InGaSiO4 (C2/m)

This crystal was modelled from CuGaSiO4 (C2/m; itself made from Mg2SiO4 by substitution) by replacing Cu by In.

VASP relaxed the cell in r2SCAN, with PBE PAW potentials (O, Si, Ga_d, In_d), a 520 eV cutoff, Gaussian smearing of 0.1 eV. A copy was also relaxed with the machine-learned potential MACE-MPA-0.

Computing times, on virtual CPUs of a shared Intel Xeon server
Method | k-points | One run
r2SCAN (VASP) | 6×6×6 | 3.4 min on 16 CPUs
LAK (VASP) | 6×6×6 | 14 min on 8 CPUs
MACE-MPA-0 | n/a | under 1 s on 1 CPU
One run is the wall time to compute the 14-atom cell from scratch, at fixed geometry with those k-points, plus any analysis of its bands, orbitals and charges, which differs between methods.

The cell's proportions changed by 27% as it relaxed. A machine-learned potential finds that this structure, once disturbed, distorts and gains at least 111 meV per atom. The density of states is a broadened average over interpolated bands, and can be 20% or more from the value at the Fermi level itself.

The crystal is monoclinic (C2/m). Its primitive cell in POSCAR format:
InGaSiO4
1.0
6.0043 -3.4823 0.0692
6.0043 3.4823 0.0692
0.0769 0 4.8441
O Si In Ga
8 2 2 2
Direct
0.3621 0.3621 0.2531
0.764 0.404 0.2509
0.6379 0.6379 0.7469
0.7766 0.7766 0.1814
0.404 0.764 0.2509
0.236 0.596 0.7491
0.2234 0.2234 0.8186
0.596 0.236 0.7491
0.3536 0.3536 0.9175
0.6464 0.6464 0.0825
0 0.5 0.5
0.5 0 0.5
0.5 0.5 0.5
0 0 0

At 0 K, MACE-MPA-0 finds it unstable, with imaginary vibration at the zone centre (down to 176i cm⁻¹).

Property | r2SCAN | MACE-MPA-0
Formation energy (eV/atom) | −1.892 | −1.896
Volume per atom (Å³) | 14.47 | 14.84
Density of states within 0.4 eV of E_F (states/eV per atom) | 0.15 | n/a

It has no band gap in r2SCAN, and the states at the Fermi level are mainly In s and O p.